Computed properties of VNi5 (Cmmm)

This crystal was built from WNi5 (Cmmm) by replacing W by Ta, then replacing Ta by V.

How was it computed?
r2SCAN: meta-GGA DFT (our DFT code), gave the structure
HSE06: hybrid DFT (our DFT code), relaxed for itself
PBEsol: plane-wave DFT (our DFT code), relaxed for itself
MACE-MPA-0: machine-learned potential, relaxed for itself

Computing times, on virtual CPUs of a shared AMD EPYC server
Method | k-points | One run
r2SCAN (our DFT code) | 11×11×10 | 86 s on 1 CPU
PBEsol (our DFT code) | 11×11×10 | 44 s on 1 CPU
OFR2 (VASP) | 11×11×10 | not given
r2SCAN (our DFT code, second run) | 11×11×10 | 63 s on 1 CPU
HSE06 (our DFT code) | 9×9×8 | 63 s on 6 CPUs
HISS (our DFT code) | 9×9×8 | 50 s on 6 CPUs
MACE-MPA-0 | n/a | under 1 s on 1 CPU
PBEsol+DMFT (w2dynamics) | 12×12×12 | not given
One run is the wall time to compute the 6-atom cell from scratch, at fixed geometry with those k-points, plus any analysis of its bands, orbitals and charges, which differs between methods. DMFT's k-points and times are for primitive cells, which can have fewer atoms, and one run covers its bands and all the iterations of its loop.

The properties listed below are for a state with no moment on Ni. HSE06 tends to make a metal's bands too wide and its moments too large, so a GGA is often nearer to measurement. The density of states is a broadened average over interpolated bands, and can be 20% or more from the value at the Fermi level itself.

Where are the atoms?
The crystal is orthorhombic (Cmmm). Its primitive cell in POSCAR format:
VNi5
1.0
1.7492 -5.2011 0
1.7492 5.2011 0
0 0 3.5296
Ni V
5 1
Direct
0.5 0.5 0.5
0.6631 0.3369 0
0.3369 0.6631 0
0.8331 0.1669 0.5
0.1669 0.8331 0.5
0 0 0

What does the calculation predict?
Formation energy (eV/atom): r2SCAN gives −0.126, HSE06 gives 0.005, PBEsol gives −0.182, MACE-MPA-0 gives −0.179
Volume per atom (Å³): r2SCAN gives 10.70, HSE06 gives 10.67, PBEsol gives 10.62, MACE-MPA-0 gives 11.14
Bulk modulus (GPa): PBEsol gives 238, MACE-MPA-0 gives 214
Density of states at E_F (states/eV per atom): r2SCAN gives 1.07, HSE06 gives 0.56, PBEsol gives 1.10
Shear modulus (GPa): PBEsol gives 107, MACE-MPA-0 gives 104
Debye temperature from elasticity (K): PBEsol gives 522, MACE-MPA-0 gives 518
Highest phonon at Γ (cm⁻¹): r2SCAN gives 288, HSE06 gives 293, PBEsol gives 289, MACE-MPA-0 gives 266

It has no band gap in r2SCAN, and the states at the Fermi level are mainly Ni d. It has none in HSE06 or HISS either. Dynamical mean-field theory (PBEsol+DMFT in w2dynamics; U = 8.5 eV and J = 0.93 eV on Ni d; U = 4.9 eV and J = 0.64 eV on V d) describes the paramagnet at 600 K. Such results depend on U and J. The paramagnet is a Fermi liquid. It has a mass enhancement of 1.5 and no large unscreened d moment.

What is known of its stability?
At 0 K, r2SCAN finds no imaginary vibration at the zone centre.